Relaxed structures: La2CuO4

In La2CuO4, one La atom in 10 was replaced by Ti, Y or Gd. All runs used one cell of 35 atoms, in which the atoms and the lattice relaxed.

Ti substituting for La in La2CuO4 (I4/mmm), 1 in 10, relaxed in PBEsol:
{"group": "I4", "cell": {"a": 8.816, "c": 12.307}, "sites": [["Cu", "2a", 0, 0, 0.001], ["Cu", "8c", 0.0987, 0.7028, 0.4983], ["La", "2a", 0, 0, 0.6395], ["La", "8c", 0.0998, 0.6999, 0.8557], ["La", "8c", 0.1022, 0.6981, 0.1454], ["O", "4b", 0, 0.5, 0.0008], ["O", "4b", 0, 0.5, 0.2489], ["O", "8c", 0.0885, 0.1802, 0.2594], ["O", "8c", 0.0992, 0.2017, 0.001], ["O", "8c", 0.1011, 0.2026, 0.5014], ["O", "8c", 0.1058, 0.2, 0.7501], ["Ti", "2a", 0, 0, 0.3153]]}

Ti substituting for La in La2CuO4 (I4/mmm), 1 in 10, relaxed in r2SCAN:
{"group": "I4", "cell": {"a": 8.885, "c": 12.423}, "sites": [["Cu", "2a", 0, 0, 0.0011], ["Cu", "8c", 0.0987, 0.703, 0.4983], ["La", "2a", 0, 0, 0.6393], ["La", "8c", 0.0998, 0.6999, 0.8558], ["La", "8c", 0.1025, 0.6978, 0.1453], ["O", "4b", 0, 0.5, 0.0006], ["O", "4b", 0, 0.5, 0.2488], ["O", "8c", 0.0879, 0.1795, 0.2594], ["O", "8c", 0.0994, 0.2017, 0.001], ["O", "8c", 0.101, 0.2026, 0.5017], ["O", "8c", 0.1064, 0.2, 0.7502], ["Ti", "2a", 0, 0, 0.3139]]}

Y substituting for La in La2CuO4 (I4/mmm), 1 in 10, relaxed in PBEsol:
{"group": "I4", "cell": {"a": 8.825, "c": 12.423}, "sites": [["Cu", "2a", 0, 0, 0.0002], ["Cu", "8c", 0.0992, 0.7012, 0.4982], ["La", "2a", 0, 0, 0.6454], ["La", "8c", 0.0993, 0.7019, 0.1497], ["La", "8c", 0.1012, 0.6997, 0.8526], ["O", "4b", 0, 0.5, 0.0002], ["O", "4b", 0, 0.5, 0.2498], ["O", "8c", 0.0968, 0.1952, 0.2549], ["O", "8c", 0.0979, 0.1955, 0.496], ["O", "8c", 0.1013, 0.2002, 0.7493], ["O", "8c", 0.1015, 0.2, 0.0012], ["Y", "2a", 0, 0, 0.3471]]}

Y substituting for La in La2CuO4 (I4/mmm), 1 in 10, relaxed in r2SCAN:
{"group": "I4", "cell": {"a": 8.893, "c": 12.532}, "sites": [["Cu", "2a", 0, 0, 0.0003], ["Cu", "8c", 0.0991, 0.7015, 0.4981], ["La", "2a", 0, 0, 0.6455], ["La", "8c", 0.0992, 0.7019, 0.1499], ["La", "8c", 0.1013, 0.6996, 0.8525], ["O", "4b", 0, 0.5, 0.0001], ["O", "4b", 0, 0.5, 0.2497], ["O", "8c", 0.0966, 0.1949, 0.2552], ["O", "8c", 0.098, 0.1957, 0.4959], ["O", "8c", 0.1015, 0.2002, 0.7491], ["O", "8c", 0.1015, 0.2001, 0.0011], ["Y", "2a", 0, 0, 0.3471]]}

Gd substituting for La in La2CuO4 (I4/mmm), 1 in 10, spin-polarized, relaxed in PBEsol:
{"group": "I4", "cell": {"a": 8.83, "c": 12.443}, "sites": [["Cu", "2a", 0, 0, 0.0001], ["Cu", "8c", 0.0993, 0.701, 0.4985], ["Gd", "2a", 0, 0, 0.348], ["La", "2a", 0, 0, 0.646], ["La", "8c", 0.0996, 0.7013, 0.1492], ["La", "8c", 0.1009, 0.6997, 0.8524], ["O", "4b", 0, 0.5, 0.0001], ["O", "4b", 0, 0.5, 0.2498], ["O", "8c", 0.0975, 0.1962, 0.2537], ["O", "8c", 0.0986, 0.197, 0.4973], ["O", "8c", 0.1011, 0.2001, 0.7495], ["O", "8c", 0.1011, 0.2001, 0.0009]]}

Gd substituting for La in La2CuO4 (I4/mmm), 1 in 10, spin-polarized, relaxed in r2SCAN:
{"group": "I4", "cell": {"a": 8.9, "c": 12.553}, "sites": [["Cu", "2a", 0, 0, 0.0002], ["Cu", "8c", 0.0993, 0.7012, 0.4985], ["Gd", "2a", 0, 0, 0.3482], ["La", "2a", 0, 0, 0.6461], ["La", "8c", 0.0995, 0.7014, 0.1494], ["La", "8c", 0.1009, 0.6997, 0.8523], ["O", "4b", 0, 0.5, 0.2497], ["O", "4b", 0, 0.5, 0.5], ["O", "8c", 0.0974, 0.1961, 0.2539], ["O", "8c", 0.0985, 0.197, 0.4972], ["O", "8c", 0.1011, 0.2001, 0.0008], ["O", "8c", 0.1012, 0.2001, 0.7494]]}
